Relaxed structures: InGaAl4P6

In InGaAl4P6, every P atom was replaced by As or Sb. Each began in the structure of InGaAl4P6, and the atoms and the lattice relaxed within its symmetry.

InGaAl4As6 (P3m1), held on the lattice of InGaAl4P6, relaxed in PBEsol (Quantum ESPRESSO):
{"group": "P3m1", "cell": {"a": 3.909, "c": 19.168}, "sites": [["Al", "1b", "1/3", "2/3", 0.3365], ["Al", "1b", "1/3", "2/3", 0.8259], ["Al", "1c", "2/3", "1/3", 0.1731], ["Al", "1c", "2/3", "1/3", 0.6628], ["As", "1a", 0, 0, 0.1341], ["As", "1a", 0, 0, 0.6233], ["As", "1b", "1/3", "2/3", 0.46], ["As", "1b", "1/3", "2/3", 0.9485], ["As", "1c", "2/3", "1/3", 0.2969], ["As", "1c", "2/3", "1/3", 0.7866], ["Ga", "1a", 0, 0, 0.4998], ["In", "1a", 0, 0, 0.0026]]}
